Relaxed structures: MgP4

In MgP4, every Mg atom was replaced by Ca, Sr or Ba. Each began in the structure of MgP4, and the atoms and the lattice relaxed within its symmetry.

SrP4 (P21/c), relaxed in HSE06 (VASP):
{"group": "P2_1/c", "cell": {"a": 6.076, "b": 5.317, "c": 7.897, "beta": 96.97}, "sites": [["P", "4e", 0.3069, 0.7131, 0.2617], ["P", "4e", 0.41, 0.0862, 0.6045], ["Sr", "2a", 0, 0, 0]]}

BaP4 (P21/c), relaxed in PBEsol (VASP):
{"group": "P2_1/c", "cell": {"a": 6.402, "b": 5.306, "c": 7.979, "beta": 95.76}, "sites": [["Ba", "2a", 0, 0, 0], ["P", "4e", 0.3198, 0.721, 0.2659], ["P", "4e", 0.4091, 0.0804, 0.606]]}

BaP4 (P21/c), relaxed in r2SCAN (VASP):
{"group": "P2_1/c", "cell": {"a": 6.432, "b": 5.416, "c": 8.028, "beta": 96.02}, "sites": [["Ba", "2a", 0, 0, 0], ["P", "4e", 0.3228, 0.7177, 0.2653], ["P", "4e", 0.4123, 0.0767, 0.608]]}
